Relaxed structures: Re

In pure Re, every Re atom was replaced by Cu, Tc or Au. Each began in the structure of Re, and the atoms and the lattice relaxed within its symmetry.

Re (Fm-3m), relaxed in PBEsol (VASP):
{"group": "Fm-3m", "cell": {"a": 3.88}, "sites": [["Re", "4a", 0, 0, 0]]}

Re (Fm-3m), relaxed in LDA (Quantum ESPRESSO):
{"group": "Fm-3m", "cell": {"a": 3.862}, "sites": [["Re", "4a", 0, 0, 0]]}

Re (Fm-3m), relaxed in MS2 (VASP):
{"group": "Fm-3m", "cell": {"a": 3.872}, "sites": [["Re", "4a", 0, 0, 0]]}

Cu (Fm-3m), relaxed in MS2 (VASP):
{"group": "Fm-3m", "cell": {"a": 3.544}, "sites": [["Cu", "4a", 0, 0, 0]]}

Tc (Fm-3m), relaxed in MS2 (VASP):
{"group": "Fm-3m", "cell": {"a": 3.841}, "sites": [["Tc", "4a", 0, 0, 0]]}
